Relaxed structures from a DFT study of Li on Ga's site in GaN (P63mc)

They can include metastable forms and reference structures, such as a clean host or a free molecule. Learned potentials proposed many of the starting structures, and made any amorphous part.

A periodic cell (Ga35LiN36, charge -2), relaxed in r2SCAN:
72
Lattice="9.5516 0 0 4.7758 8.2719 0 0 0 10.3689" pbc="T T T"
N 9.555 7.351 1.949
N 3.19 1.837 1.955
N 6.367 1.836 1.955
N 9.553 1.835 2.01
N 4.781 4.595 1.957
N 7.963 4.596 1.955
N 11.148 4.596 1.955
N 12.736 7.349 1.955
N 6.372 7.35 1.955
Ga 1.562 0.938 2.563
Ga 4.778 0.921 2.578
Ga 7.995 0.937 2.564
Ga 9.555 3.635 2.563
Ga 3.182 3.672 2.58
Ga 6.379 3.671 2.58
Ga 4.779 6.441 2.58
Ga 7.959 6.43 2.577
Ga 11.149 6.43 2.578
N 1.609 0.917 4.547
N 4.784 0.92 4.54
N 7.959 0.916 4.547
N 3.194 3.68 4.541
N 6.375 3.679 4.541
N 9.561 3.689 4.546
N 4.783 6.436 4.541
N 7.969 6.437 4.54
N 11.15 6.437 4.54
Ga 3.189 1.838 5.186
Ga 6.379 1.836 5.186
Ga 9.559 1.841 5.173
Ga 4.785 4.599 5.185
Ga 7.974 4.597 5.186
Ga 11.147 4.597 5.186
Ga 6.378 7.361 5.186
Ga 9.559 7.355 5.188
Ga 12.741 7.361 5.187
N 3.19 1.841 7.13
N 6.367 1.839 7.13
N 9.554 1.835 7.119
N 4.78 4.595 7.136
N 7.959 4.594 7.131
N 11.152 4.594 7.13
N 6.369 7.348 7.13
N 12.739 7.346 7.13
N 9.554 7.351 7.141
Ga 1.585 0.925 7.825
Ga 4.777 0.924 7.793
Ga 7.971 0.923 7.823
Ga 3.184 3.674 7.787
Ga 6.375 3.672 7.787
Ga 9.556 3.661 7.825
Ga 4.779 6.438 7.786
Ga 7.956 6.429 7.794
Ga 11.151 6.428 7.794
N 1.644 0.901 9.713
N 4.782 0.929 9.737
N 7.926 0.899 9.713
N 3.198 3.683 9.734
N 6.372 3.68 9.733
N 9.562 3.725 9.713
N 4.782 6.433 9.733
N 7.959 6.431 9.737
N 11.157 6.431 9.737
Ga 3.153 1.825 10.354
Ga 6.413 1.822 10.354
Li 9.551 1.84 10.364
Ga 4.786 4.6 10.366
Ga 8.003 4.571 10.354
Ga 11.118 4.572 10.355
Ga 6.371 7.4 10.354
Ga 9.558 7.354 10.351
Ga 12.745 7.398 10.354

A periodic cell (Ga35LiN36, atomic moments summing to 1.5 μB), relaxed in r2SCAN:
72
Lattice="9.5516 0 0 4.7758 8.2719 0 0 0 10.3689" pbc="T T T"
Ga 3.169 1.85 0.007
Ga 6.388 1.859 0.014
Ga 4.784 4.6 0.004
Ga 7.969 4.592 0.013
Ga 11.152 4.58 0.017
Ga 6.369 7.367 0
Ga 9.555 7.354 0.001
Ga 12.758 7.354 0.011
N 3.189 1.842 1.954
N 6.364 1.843 1.958
N 9.55 1.852 2.006
N 4.778 4.597 1.955
N 7.959 4.603 1.962
N 11.149 4.601 1.962
N 6.371 7.353 1.953
N 9.555 7.355 1.952
N 12.738 7.353 1.957
Ga 1.578 0.931 2.563
Ga 4.776 0.919 2.591
Ga 7.976 0.932 2.57
Ga 3.186 3.678 2.595
Ga 6.371 3.681 2.596
Ga 9.552 3.663 2.581
Ga 4.781 6.437 2.59
Ga 7.961 6.439 2.592
Ga 11.145 6.437 2.594
N 1.602 0.921 4.537
N 4.784 0.921 4.543
N 7.965 0.921 4.543
N 3.192 3.683 4.546
N 6.376 3.682 4.548
N 4.784 6.435 4.541
N 7.97 6.437 4.546
N 11.15 6.437 4.547
N 9.56 3.686 4.552
Ga 3.191 1.842 5.175
Ga 6.376 1.841 5.178
Ga 9.562 1.84 5.168
Ga 4.784 4.599 5.185
Ga 7.97 4.599 5.186
Ga 11.15 4.598 5.185
Ga 6.375 7.355 5.175
Ga 9.559 7.357 5.187
Ga 12.744 7.354 5.174
N 3.19 1.837 7.125
N 6.369 1.837 7.131
N 9.558 1.825 7.129
N 4.778 4.59 7.137
N 7.963 4.588 7.14
N 11.146 4.587 7.141
N 6.37 7.34 7.123
N 9.554 7.348 7.141
N 12.738 7.341 7.127
Ga 1.602 0.907 7.787
Ga 4.778 0.917 7.772
Ga 7.965 0.91 7.771
Ga 3.188 3.67 7.777
Ga 6.37 3.673 7.778
Ga 9.553 3.655 7.791
Ga 4.781 6.43 7.771
Ga 7.961 6.428 7.779
Ga 11.146 6.427 7.775
N 1.671 0.876 9.696
N 4.785 0.923 9.728
N 7.879 0.87 9.693
N 3.195 3.681 9.73
N 6.372 3.683 9.731
N 9.556 3.767 9.713
N 4.784 6.432 9.726
N 7.967 6.434 9.73
N 11.15 6.434 9.73
Li 9.591 1.84 10.367

A periodic cell (Ga35LiN36, charge -1, atomic moments summing to 0.8 μB), relaxed in r2SCAN:
72
Lattice="9.5516 0 0 4.7758 8.2719 0 0 0 10.3689" pbc="T T T"
Ga 3.156 1.842 0.003
Ga 6.393 1.861 0.014
Li 9.602 1.873 0.035
Ga 4.785 4.6 0.002
Ga 12.763 7.359 0.013
N 9.556 7.352 1.95
N 3.187 1.837 1.955
N 6.367 1.838 1.96
N 9.549 1.832 1.997
N 4.778 4.594 1.955
N 7.961 4.597 1.954
N 11.147 4.595 1.954
N 6.373 7.348 1.955
N 12.738 7.348 1.96
Ga 1.56 0.932 2.569
Ga 4.776 0.918 2.587
Ga 7.991 0.934 2.579
Ga 9.55 3.637 2.567
Ga 3.182 3.674 2.587
Ga 6.377 3.678 2.589
Ga 4.783 6.436 2.589
Ga 7.961 6.431 2.585
Ga 11.145 6.428 2.587
N 1.607 0.917 4.546
N 4.783 0.921 4.543
N 3.193 3.68 4.542
N 6.374 3.68 4.543
N 9.559 3.687 4.544
N 4.784 6.435 4.543
N 7.97 6.438 4.541
N 11.15 6.437 4.543
N 7.958 0.916 4.552
Ga 3.187 1.839 5.181
Ga 6.376 1.84 5.181
Ga 9.561 1.843 5.168
Ga 4.783 4.598 5.185
Ga 7.972 4.598 5.181
Ga 11.146 4.596 5.181
Ga 6.378 7.359 5.182
Ga 9.559 7.355 5.187
Ga 12.742 7.356 5.181
N 3.188 1.84 7.13
N 6.365 1.84 7.133
N 9.556 1.837 7.124
N 4.777 4.592 7.137
N 7.958 4.595 7.128
N 11.15 4.593 7.129
N 6.369 7.346 7.128
N 12.739 7.344 7.132
N 9.555 7.351 7.141
Ga 1.59 0.917 7.802
Ga 4.775 0.921 7.781
Ga 7.971 0.921 7.771
Ga 3.183 3.674 7.781
Ga 6.375 3.678 7.778
Ga 9.553 3.671 7.809
Ga 4.782 6.433 7.777
Ga 7.958 6.429 7.786
Ga 11.148 6.426 7.783
N 1.655 0.885 9.701
N 4.788 0.927 9.734
N 7.877 0.869 9.689
N 3.196 3.682 9.731
N 6.374 3.686 9.73
N 9.557 3.738 9.704
N 4.788 6.433 9.73
N 7.965 6.436 9.733
N 11.158 6.438 9.734
Ga 7.999 4.586 10.362
Ga 11.127 4.57 10.367
Ga 6.379 7.382 10.365
Ga 9.556 7.352 10.363

A periodic cell (Ga69LiN70, charge -2), relaxed in r2SCAN:
140
Lattice="9.5516 5.5146 -5.1844 3.1839 11.0292 5.1844 11.1435 -2.7573 5.1844" pbc="T T T"
N 7.958 4.59 -3.225
N 11.146 4.59 -3.226
N 9.55 7.353 -3.157
Ga 6.375 3.682 -2.593
Ga 9.552 3.686 -2.597
Ga 7.989 6.453 -2.614
Ga 11.11 6.452 -2.616
N 1.655 0.885 -0.656
N 6.37 3.675 -0.635
N 9.552 3.678 -0.636
N 12.731 3.676 -0.638
N 15.901 3.681 -0.635
N 7.949 6.428 -0.625
N 11.155 6.426 -0.626
N 14.327 6.434 -0.635
N 9.551 9.205 -0.625
N 12.732 9.189 -0.636
N 11.143 11.948 -0.635
Ga 3.148 1.824 -0.008
Ga 6.373 1.838 0.004
Ga 9.558 1.841 0.006
Ga 12.739 1.84 0.006
Ga 4.77 4.593 -0.001
Ga 7.959 4.6 0.002
Ga 11.143 4.598 0.004
Ga 14.324 4.593 0.002
Ga 17.548 4.58 -0.007
Ga 12.733 7.349 0
Ga 15.926 7.346 -0.001
Ga 6.37 7.351 0.002
Ga 9.551 7.354 -0.026
Ga 7.962 10.11 0.004
Ga 11.138 10.111 0
Ga 14.321 10.107 -0.002
Ga 12.733 12.878 -0.001
N 9.549 1.839 1.947
N 12.741 1.84 1.947
N 9.552 7.355 1.948
N 4.775 -0.919 1.953
N 3.189 1.84 1.959
N 6.369 1.841 1.958
N 15.922 1.841 1.956
N 1.595 4.602 1.959
N 4.777 4.598 1.956
N 7.96 4.595 1.959
N 11.143 4.592 1.961
N 14.324 4.599 1.956
N 17.504 4.599 1.959
N 6.366 7.355 1.96
N 12.737 7.356 1.958
N 15.917 7.358 1.954
N 19.098 7.36 1.959
N 7.955 10.114 1.961
N 11.146 10.112 1.958
N 14.327 10.111 1.951
N 17.508 10.114 1.954
N 9.552 12.865 1.957
N 12.737 12.865 1.954
N 15.92 12.865 1.955
Ga 4.768 0.923 2.59
Ga 7.965 0.917 2.6
Ga 11.145 0.911 2.644
Ga 14.326 0.92 2.599
Ga 3.175 3.673 2.585
Ga 6.367 3.677 2.595
Ga 9.552 3.667 2.604
Ga 12.737 3.669 2.605
Ga 15.926 3.682 2.591
Ga 4.774 6.435 2.595
Ga 7.961 6.436 2.591
Ga 11.142 6.433 2.59
Ga 14.329 6.435 2.596
Ga 17.518 6.432 2.587
Ga 20.693 6.398 2.569
Ga 6.358 9.198 2.604
Ga 9.549 9.192 2.59
Ga 12.736 9.193 2.598
Ga 15.919 9.193 2.595
Ga 19.104 9.184 2.59
Ga 14.328 11.949 2.596
Ga 7.952 11.955 2.605
Ga 11.144 11.952 2.596
Ga 17.514 11.951 2.595
Ga 15.913 14.712 2.59
N 9.491 -1.873 4.528
N 7.955 0.922 4.548
N 14.335 0.923 4.548
N 11.145 0.99 4.528
N 6.363 3.677 4.55
N 4.775 6.429 4.55
N 7.959 6.433 4.547
N 11.144 6.436 4.544
N 14.333 6.441 4.545
N 17.513 6.433 4.548
N 3.184 9.185 4.548
N 9.553 9.19 4.544
N 12.738 9.192 4.545
N 15.922 9.194 4.543
N 19.101 9.187 4.546
N 11.153 11.949 4.546
N 14.332 11.948 4.543
N 17.513 11.949 4.544
N 20.69 11.931 4.55
N 9.539 3.688 4.553
N 12.749 3.692 4.553
N 15.919 3.679 4.55
N 6.372 9.174 4.553
N 7.98 11.953 4.553
Li 11.139 -0.919 5.181
Ga 9.585 1.812 5.178
Ga 12.705 1.815 5.177
Ga 7.96 4.595 5.185
Ga 11.143 4.588 5.181
Ga 14.329 4.601 5.189
Ga 6.367 7.354 5.185
Ga 9.552 7.354 5.186
Ga 12.737 7.354 5.19
Ga 15.925 7.358 5.19
Ga 7.953 10.115 5.181
Ga 11.145 10.112 5.19
Ga 14.33 10.112 5.203
Ga 17.514 10.113 5.191
Ga 20.691 10.109 5.187
Ga 4.77 10.153 5.178
Ga 19.111 12.873 5.184
Ga 22.291 12.908 5.178
N 11.142 4.597 7.137
N 14.329 4.597 7.142
N 12.737 7.35 7.13
N 9.553 7.355 7.14
N 15.917 7.352 7.131
N 11.14 10.115 7.13
N 14.327 10.111 7.133
N 17.514 10.116 7.131
Ga 12.733 3.671 7.774
Ga 11.152 6.436 7.785
Ga 14.327 6.441 7.785
Ga 9.556 9.199 7.785
Ga 12.742 9.197 7.827
Ga 15.912 9.199 7.828

A periodic cell (Ga69LiN70, atomic moments summing to 1.5 μB), relaxed in r2SCAN:
140
Lattice="9.5516 5.5146 -5.1844 3.1839 11.0292 5.1844 11.1435 -2.7573 5.1844" pbc="T T T"
N 7.959 4.595 -3.226
N 11.144 4.595 -3.233
N 9.534 7.371 -3.159
Ga 6.368 3.679 -2.59
Ga 9.555 3.68 -2.595
Ga 7.966 6.447 -2.604
Ga 11.124 6.447 -2.626
N 1.649 0.88 -0.675
N 6.371 3.676 -0.637
N 9.554 3.675 -0.637
N 12.735 3.676 -0.641
N 15.915 3.679 -0.641
N 7.952 6.431 -0.632
N 11.144 6.433 -0.645
N 14.325 6.434 -0.641
N 9.549 9.205 -0.629
N 12.732 9.191 -0.64
N 11.145 11.95 -0.637
Ga 3.157 1.829 -0.009
Ga 6.371 1.839 0.001
Ga 9.557 1.836 -0.002
Ga 12.738 1.838 -0.002
Ga 4.779 4.594 0.001
Ga 7.961 4.596 0
Ga 11.143 4.599 -0.004
Ga 14.323 4.599 0
Ga 17.515 4.608 0.011
Ga 6.368 7.354 0.002
Ga 9.549 7.358 -0.016
Ga 12.731 7.354 -0.006
Ga 15.914 7.355 -0.001
Ga 7.958 10.115 0.005
Ga 11.142 10.112 0.001
Ga 14.323 10.109 -0.002
Ga 12.738 12.868 0
N 3.185 1.843 1.95
N 9.551 7.355 1.947
N 12.733 7.354 1.95
N 4.777 -0.918 1.95
N 6.368 1.84 1.955
N 9.553 1.835 1.952
N 12.736 1.836 1.95
N 15.92 1.84 1.953
N 1.592 4.602 1.959
N 4.776 4.597 1.953
N 7.961 4.595 1.955
N 11.143 4.596 1.953
N 14.322 4.595 1.953
N 17.5 4.602 1.958
N 6.367 7.353 1.955
N 15.914 7.355 1.952
N 19.093 7.365 1.958
N 7.956 10.114 1.957
N 11.144 10.113 1.955
N 14.326 10.111 1.95
N 17.508 10.115 1.951
N 9.552 12.868 1.955
N 12.736 12.868 1.953
N 15.919 12.868 1.951
Ga 4.77 0.921 2.587
Ga 7.959 0.919 2.593
Ga 11.146 0.902 2.598
Ga 14.328 0.917 2.593
Ga 3.181 3.676 2.59
Ga 6.366 3.678 2.593
Ga 9.552 3.672 2.592
Ga 12.733 3.671 2.594
Ga 15.916 3.677 2.594
Ga 4.776 6.435 2.593
Ga 7.96 6.436 2.59
Ga 11.141 6.436 2.588
Ga 14.324 6.434 2.589
Ga 17.508 6.439 2.594
Ga 20.687 6.427 2.586
Ga 6.363 9.194 2.597
Ga 9.549 9.194 2.589
Ga 12.735 9.193 2.589
Ga 15.917 9.194 2.59
Ga 19.1 9.198 2.592
Ga 14.328 11.95 2.589
Ga 7.955 11.953 2.599
Ga 11.144 11.951 2.593
Ga 17.511 11.953 2.588
Ga 15.917 14.71 2.586
N 9.452 -1.895 4.505
N 7.953 0.924 4.546
N 14.334 0.922 4.545
N 11.139 1.025 4.516
N 6.365 3.677 4.546
N 9.546 3.682 4.545
N 12.738 3.679 4.546
N 15.919 3.677 4.547
N 4.775 6.429 4.546
N 7.961 6.431 4.543
N 11.144 6.432 4.542
N 14.327 6.432 4.539
N 17.513 6.435 4.545
N 3.187 9.184 4.544
N 6.372 9.176 4.546
N 9.553 9.19 4.543
N 12.737 9.19 4.542
N 15.923 9.191 4.54
N 19.104 9.195 4.544
N 11.149 11.949 4.546
N 14.332 11.947 4.543
N 20.695 11.945 4.544
N 7.971 11.952 4.548
N 17.515 11.952 4.54
Li 11.182 -0.927 5.198
Ga 9.547 1.833 5.195
Ga 12.741 1.826 5.196
Ga 7.954 4.597 5.184
Ga 11.142 4.593 5.183
Ga 14.332 4.596 5.188
Ga 6.366 7.35 5.182
Ga 9.55 7.353 5.181
Ga 12.737 7.351 5.179
Ga 15.92 7.353 5.182
Ga 4.775 10.133 5.174
Ga 7.954 10.113 5.177
Ga 11.144 10.111 5.179
Ga 14.332 10.108 5.181
Ga 17.513 10.114 5.183
Ga 20.697 10.108 5.189
Ga 19.106 12.87 5.185
Ga 22.303 12.864 5.193
N 11.143 4.599 7.136
N 14.328 4.596 7.138
N 15.918 7.347 7.123
N 9.553 7.355 7.136
N 12.738 7.351 7.129
N 11.145 10.113 7.131
N 14.334 10.105 7.13
N 17.515 10.115 7.126
Ga 12.735 3.679 7.778
Ga 11.147 6.439 7.775
Ga 14.332 6.436 7.776
Ga 9.554 9.195 7.773
Ga 12.746 9.193 7.775
Ga 15.93 9.182 7.801

A periodic cell (Ga69LiN70, charge -1, atomic moments summing to 0.8 μB), relaxed in r2SCAN:
140
Lattice="9.5516 5.5146 -5.1844 3.1839 11.0292 5.1844 11.1435 -2.7573 5.1844" pbc="T T T"
N 7.96 4.59 -3.222
N 11.147 4.588 -3.227
N 9.541 7.348 -3.171
Ga 6.369 3.679 -2.588
Ga 9.557 3.68 -2.591
Ga 7.984 6.449 -2.597
Ga 11.108 6.446 -2.613
N 1.647 0.871 -0.665
N 6.369 3.675 -0.634
N 9.553 3.678 -0.636
N 12.738 3.676 -0.638
N 15.918 3.68 -0.636
N 7.949 6.427 -0.623
N 11.151 6.427 -0.63
N 14.327 6.435 -0.636
N 9.55 9.201 -0.63
N 12.732 9.189 -0.638
N 11.145 11.947 -0.636
Ga 3.147 1.825 -0.004
Ga 6.369 1.839 0.005
Ga 9.556 1.841 0.003
Ga 12.739 1.84 0.004
Ga 4.769 4.592 0.001
Ga 7.959 4.598 0.005
Ga 11.145 4.599 0.004
Ga 14.324 4.599 0.004
Ga 17.52 4.617 0.016
Ga 6.37 7.352 0.006
Ga 9.551 7.353 -0.018
Ga 12.73 7.35 0
Ga 15.918 7.355 0.001
Ga 7.964 10.11 0.005
Ga 11.139 10.107 0
Ga 14.322 10.107 -0.001
Ga 12.738 12.867 0.001
N 9.545 1.84 1.945
N 12.738 1.838 1.946
N 4.777 -0.919 1.954
N 3.183 1.837 1.956
N 6.366 1.839 1.958
N 15.92 1.84 1.956
N 1.589 4.597 1.957
N 4.774 4.596 1.956
N 7.958 4.594 1.96
N 11.143 4.592 1.961
N 14.325 4.597 1.956
N 17.505 4.6 1.962
N 6.365 7.354 1.96
N 9.551 7.353 1.951
N 12.736 7.355 1.957
N 15.916 7.356 1.954
N 19.097 7.362 1.957
N 7.956 10.112 1.96
N 11.144 10.111 1.957
N 14.326 10.11 1.952
N 17.509 10.114 1.954
N 9.551 12.867 1.956
N 12.736 12.864 1.955
N 15.921 12.864 1.955
Ga 4.766 0.922 2.59
Ga 7.962 0.923 2.596
Ga 11.14 0.92 2.629
Ga 14.323 0.917 2.597
Ga 3.174 3.672 2.587
Ga 6.365 3.677 2.595
Ga 9.55 3.671 2.602
Ga 12.734 3.669 2.602
Ga 15.921 3.678 2.597
Ga 4.774 6.433 2.595
Ga 7.96 6.435 2.592
Ga 11.142 6.433 2.591
Ga 14.327 6.434 2.595
Ga 17.515 6.438 2.593
Ga 20.687 6.399 2.571
Ga 6.361 9.195 2.602
Ga 9.549 9.191 2.591
Ga 12.736 9.192 2.594
Ga 15.919 9.193 2.593
Ga 19.103 9.189 2.59
Ga 11.143 11.95 2.595
Ga 14.329 11.949 2.593
Ga 7.952 11.952 2.603
Ga 17.513 11.95 2.592
Ga 15.916 14.709 2.591
N 9.443 -1.901 4.501
N 7.954 0.929 4.547
N 14.329 0.919 4.547
N 11.128 0.99 4.519
N 6.364 3.679 4.549
N 4.777 6.428 4.549
N 7.961 6.434 4.547
N 11.146 6.435 4.547
N 14.332 6.435 4.545
N 17.514 6.434 4.548
N 3.191 9.18 4.547
N 9.554 9.191 4.546
N 12.739 9.193 4.546
N 15.924 9.193 4.543
N 19.105 9.193 4.546
N 14.332 11.95 4.543
N 20.699 11.946 4.547
N 11.149 11.95 4.545
N 17.517 11.951 4.543
N 9.539 3.691 4.551
N 12.743 3.682 4.552
N 15.919 3.677 4.55
N 6.375 9.172 4.551
N 7.971 11.952 4.552
Li 11.203 -0.879 5.223
Ga 9.575 1.829 5.181
Ga 12.706 1.811 5.181
Ga 7.958 4.598 5.185
Ga 11.143 4.589 5.181
Ga 14.328 4.596 5.189
Ga 6.369 7.351 5.185
Ga 9.552 7.353 5.184
Ga 12.739 7.353 5.183
Ga 15.924 7.355 5.188
Ga 4.781 10.137 5.181
Ga 7.954 10.113 5.181
Ga 11.145 10.114 5.183
Ga 14.333 10.114 5.19
Ga 17.514 10.112 5.188
Ga 20.698 10.107 5.189
Ga 19.108 12.87 5.188
Ga 22.312 12.866 5.201
N 11.143 4.598 7.138
N 14.326 4.595 7.142
N 15.917 7.348 7.128
N 9.554 7.355 7.139
N 12.739 7.352 7.132
N 11.143 10.115 7.132
N 14.331 10.113 7.131
N 17.512 10.113 7.13
Ga 12.733 3.668 7.775
Ga 11.149 6.437 7.777
Ga 14.332 6.436 7.781
Ga 9.556 9.196 7.778
Ga 12.749 9.201 7.774
Ga 15.918 9.189 7.815

A periodic cell (Ga35LiN36, net moment 2 μB), relaxed in HSE06:
72
Lattice="9.5516 0 0 4.7758 8.2719 0 0 0 10.3689" pbc="T T T"
Ga 3.175 1.843 0.013
Li 9.608 1.838 0.041
Ga 6.37 1.867 0.033
Ga 4.785 4.599 0.004
Ga 7.924 4.614 0.035
Ga 11.198 4.599 0.036
Ga 9.556 7.35 0.003
Ga 12.758 7.335 0.021
Ga 6.37 7.369 0.006
N 3.188 1.839 1.956
N 6.365 1.841 1.965
N 9.546 1.852 2.01
N 4.778 4.595 1.952
N 7.957 4.599 1.967
N 11.151 4.596 1.966
N 6.37 7.352 1.956
N 9.555 7.351 1.951
N 12.738 7.35 1.959
Ga 1.563 0.937 2.574
Ga 4.774 0.916 2.593
Ga 7.989 0.937 2.583
Ga 3.191 3.672 2.598
Ga 6.367 3.678 2.601
Ga 9.552 3.65 2.594
Ga 4.782 6.435 2.593
Ga 7.96 6.441 2.595
Ga 11.145 6.436 2.596
N 4.783 0.919 4.544
N 3.195 3.679 4.546
N 6.373 3.68 4.548
N 4.784 6.433 4.543
N 7.969 6.439 4.545
N 11.15 6.438 4.546
N 1.606 0.918 4.551
N 7.961 0.917 4.557
N 9.559 3.689 4.565
Ga 3.192 1.838 5.177
Ga 6.373 1.839 5.175
Ga 9.561 1.837 5.162
Ga 4.783 4.599 5.186
Ga 7.964 4.603 5.175
Ga 11.155 4.6 5.174
Ga 6.375 7.356 5.177
Ga 9.558 7.355 5.183
Ga 12.744 7.352 5.174
N 3.194 1.838 7.127
N 6.365 1.838 7.129
N 9.558 1.826 7.142
N 4.778 4.59 7.142
N 7.958 4.592 7.132
N 11.153 4.59 7.131
N 6.37 7.338 7.127
N 9.555 7.346 7.141
N 12.739 7.337 7.128
Ga 7.958 0.907 7.736
Ga 9.555 3.667 7.715
Ga 1.61 0.904 7.773
Ga 4.779 0.917 7.769
Ga 3.188 3.668 7.772
Ga 6.371 3.672 7.771
Ga 4.781 6.43 7.772
Ga 7.96 6.429 7.775
Ga 11.148 6.426 7.771
N 7.834 0.845 9.669
N 1.692 0.867 9.681
N 4.795 0.916 9.729
N 3.2 3.674 9.732
N 6.373 3.679 9.731
N 9.557 3.865 9.665
N 4.787 6.432 9.73
N 7.971 6.428 9.731
N 11.148 6.427 9.731

A periodic cell (Ga35LiN36, charge -1, net moment 1 μB), relaxed in HSE06:
72
Lattice="9.5516 0 0 4.7758 8.2719 0 0 0 10.3689" pbc="T T T"
Ga 6.355 1.885 0.027
Ga 4.785 4.599 0
Ga 12.764 7.314 0.024
Li 9.631 1.896 0.052
N 3.185 1.836 1.954
N 6.366 1.841 1.964
N 9.539 1.829 2.031
N 4.778 4.593 1.955
N 7.96 4.598 1.956
N 11.145 4.593 1.954
N 6.372 7.348 1.955
N 12.739 7.345 1.962
N 9.556 7.351 1.951
Ga 1.561 0.931 2.571
Ga 4.771 0.918 2.586
Ga 7.985 0.93 2.589
Ga 9.549 3.64 2.573
Ga 3.181 3.672 2.584
Ga 6.377 3.683 2.592
Ga 4.788 6.434 2.591
Ga 7.96 6.431 2.585
Ga 11.143 6.425 2.587
N 4.782 0.92 4.542
N 3.194 3.681 4.542
N 6.376 3.684 4.545
N 4.788 6.434 4.544
N 7.971 6.439 4.542
N 11.149 6.435 4.543
N 1.611 0.917 4.551
N 7.956 0.915 4.561
N 9.561 3.691 4.552
Ga 3.189 1.84 5.183
Ga 6.371 1.843 5.173
Ga 9.564 1.844 5.163
Ga 4.783 4.598 5.185
Ga 7.974 4.601 5.185
Ga 11.148 4.596 5.185
Ga 6.381 7.359 5.184
Ga 9.558 7.355 5.185
Ga 12.742 7.35 5.174
N 3.193 1.84 7.131
N 6.365 1.842 7.126
N 9.558 1.837 7.125
N 4.78 4.594 7.139
N 7.957 4.596 7.13
N 11.154 4.595 7.133
N 6.37 7.344 7.128
N 12.741 7.342 7.126
N 9.557 7.351 7.141
Ga 7.973 0.922 7.716
Ga 1.597 0.916 7.807
Ga 4.778 0.922 7.779
Ga 3.186 3.673 7.78
Ga 6.376 3.678 7.775
Ga 9.555 3.675 7.81
Ga 4.785 6.434 7.775
Ga 7.959 6.43 7.789
Ga 11.15 6.428 7.781
N 7.809 0.83 9.659
N 1.659 0.881 9.697
N 4.802 0.928 9.733
N 3.199 3.682 9.733
N 6.378 3.691 9.731
N 9.553 3.751 9.698
N 4.794 6.433 9.731
N 7.971 6.439 9.737
N 11.165 6.443 9.734
Ga 3.15 1.832 10.361
Ga 8.003 4.593 10.36
Ga 11.122 4.566 10.36
Ga 6.387 7.388 10.36
Ga 9.56 7.354 10.361

A periodic cell (Ga35LiN36, charge -2), relaxed in HSE06:
72
Lattice="9.5516 0 0 4.7758 8.2719 0 0 0 10.3689" pbc="T T T"
N 9.553 7.35 1.95
N 3.19 1.836 1.956
N 6.365 1.835 1.956
N 9.553 1.836 2.028
N 4.779 4.594 1.953
N 7.961 4.596 1.957
N 11.148 4.596 1.956
N 6.372 7.348 1.957
N 12.735 7.347 1.956
Ga 1.563 0.936 2.566
Ga 4.778 0.92 2.58
Ga 7.993 0.935 2.565
Ga 9.555 3.638 2.566
Ga 3.182 3.672 2.579
Ga 6.376 3.671 2.578
Ga 4.778 6.439 2.579
Ga 7.959 6.43 2.58
Ga 11.148 6.43 2.58
N 4.784 0.92 4.543
N 3.195 3.681 4.54
N 6.376 3.68 4.54
N 4.785 6.436 4.541
N 7.969 6.437 4.544
N 11.151 6.438 4.543
N 1.611 0.917 4.551
N 7.958 0.917 4.55
N 9.561 3.691 4.551
Ga 3.189 1.839 5.185
Ga 6.379 1.838 5.185
Ga 9.56 1.841 5.173
Ga 4.785 4.599 5.182
Ga 7.973 4.597 5.186
Ga 11.148 4.598 5.186
Ga 6.377 7.362 5.186
Ga 9.559 7.356 5.187
Ga 12.742 7.361 5.185
N 3.192 1.84 7.13
N 6.365 1.839 7.13
N 9.553 1.836 7.12
N 4.779 4.595 7.134
N 7.958 4.595 7.131
N 11.152 4.596 7.13
N 6.37 7.346 7.131
N 12.738 7.345 7.13
N 9.554 7.35 7.14
Ga 1.586 0.924 7.821
Ga 4.778 0.923 7.795
Ga 7.971 0.923 7.821
Ga 3.184 3.673 7.781
Ga 6.374 3.672 7.781
Ga 9.556 3.663 7.822
Ga 4.778 6.437 7.782
Ga 7.957 6.428 7.796
Ga 11.151 6.429 7.795
N 1.655 0.894 9.707
N 4.783 0.93 9.739
N 7.913 0.891 9.709
N 3.199 3.683 9.73
N 6.372 3.681 9.73
N 9.562 3.739 9.708
N 4.784 6.434 9.73
N 7.959 6.431 9.74
N 11.158 6.431 9.74
Ga 3.154 1.825 10.353
Ga 6.412 1.824 10.354
Li 9.551 1.838 10.364
Ga 4.786 4.6 10.361
Ga 8.002 4.572 10.354
Ga 11.119 4.573 10.354
Ga 6.371 7.399 10.354
Ga 9.558 7.354 10.35
Ga 12.746 7.397 10.354
